Relaxed structures: ReTiSe4

In ReTiSe4, every Ti atom was replaced by Zr, Mo or Hf. Each began in the structure of ReTiSe4, and the atoms and the lattice relaxed within its symmetry.

ReTiSe4 (Cmmm), unstable to distortion according to a learned potential, relaxed in rMS-RPBEl (VASP):
{"group": "Cmmm", "cell": {"a": 8.587, "b": 8.796, "c": 3.446}, "sites": [["Re", "2d", 0, 0, 0.5], ["Se", "4h", 0.2089, 0.5, 0.5], ["Se", "4i", 0, 0.2028, 0], ["Ti", "2b", 0, 0.5, 0]]}

ReZrSe4 (Cmmm), spin-polarized, unstable to distortion according to a learned potential, relaxed in PBEsol (VASP):
{"group": "Cmmm", "cell": {"a": 8.762, "b": 8.786, "c": 3.611}, "sites": [["Re", "2d", 0, 0, 0.5], ["Se", "4h", 0.2142, 0.5, 0.5], ["Se", "4i", 0, 0.1917, 0], ["Zr", "2b", 0, 0.5, 0]]}

ReZrSe4 (Cmmm), spin-polarized, unstable to distortion according to a learned potential, relaxed in rMS-RPBEl (VASP):
{"group": "Cmmm", "cell": {"a": 8.823, "b": 8.863, "c": 3.688}, "sites": [["Re", "2d", 0, 0, 0.5], ["Se", "4h", 0.2122, 0.5, 0.5], ["Se", "4i", 0, 0.1875, 0], ["Zr", "2b", 0, 0.5, 0]]}

ReMoSe4 (Cmmm), unstable to distortion according to a learned potential, relaxed in PBEsol (VASP):
{"group": "Cmmm", "cell": {"a": 8.586, "b": 8.601, "c": 3.349}, "sites": [["Mo", "2b", 0, 0.5, 0], ["Re", "2d", 0, 0, 0.5], ["Se", "4h", 0.2159, 0.5, 0.5], ["Se", "4i", 0, 0.2131, 0]]}

ReMoSe4 (Cmmm), unstable to distortion according to a learned potential, relaxed in rMS-RPBEl (VASP):
{"group": "Cmmm", "cell": {"a": 8.629, "b": 8.648, "c": 3.378}, "sites": [["Mo", "2b", 0, 0.5, 0], ["Re", "2d", 0, 0, 0.5], ["Se", "4h", 0.2158, 0.5, 0.5], ["Se", "4i", 0, 0.2117, 0]]}

ReHfSe4 (Cmmm), spin-polarized, unstable to distortion according to a learned potential, relaxed in PBEsol (VASP):
{"group": "Cmmm", "cell": {"a": 8.68, "b": 8.694, "c": 3.639}, "sites": [["Hf", "2b", 0, 0.5, 0], ["Re", "2d", 0, 0, 0.5], ["Se", "4h", 0.2107, 0.5, 0.5], ["Se", "4i", 0, 0.1922, 0]]}

ReHfSe4 (Cmmm), spin-polarized, unstable to distortion according to a learned potential, relaxed in rMS-RPBEl (VASP):
{"group": "Cmmm", "cell": {"a": 8.738, "b": 8.759, "c": 3.707}, "sites": [["Hf", "2b", 0, 0.5, 0], ["Re", "2d", 0, 0, 0.5], ["Se", "4h", 0.2087, 0.5, 0.5], ["Se", "4i", 0, 0.1888, 0]]}

ReZrSe4 (Cmmm), held on the lattice of ReTiSe4, relaxed in r2SCAN (VASP):
{"group": "Cmmm", "cell": {"a": 8.553, "b": 8.741, "c": 3.474}, "sites": [["Re", "2d", 0, 0, 0.5], ["Se", "4h", 0.2169, 0.5, 0.5], ["Se", "4i", 0, 0.1991, 0], ["Zr", "2b", 0, 0.5, 0]]}

ReZrSe4 (Cmmm), held on the lattice of ReTiSe4, relaxed in PBEsol (VASP):
{"group": "Cmmm", "cell": {"a": 8.541, "b": 8.733, "c": 3.361}, "sites": [["Re", "2d", 0, 0, 0.5], ["Se", "4h", 0.22, 0.5, 0.5], ["Se", "4i", 0, 0.2032, 0], ["Zr", "2b", 0, 0.5, 0]]}

ReZrSe4 (Cmmm), held on the lattice of ReTiSe4, relaxed in rMS-RPBEl (VASP):
{"group": "Cmmm", "cell": {"a": 8.587, "b": 8.796, "c": 3.446}, "sites": [["Re", "2d", 0, 0, 0.5], ["Se", "4h", 0.2185, 0.5, 0.5], ["Se", "4i", 0, 0.1993, 0], ["Zr", "2b", 0, 0.5, 0]]}
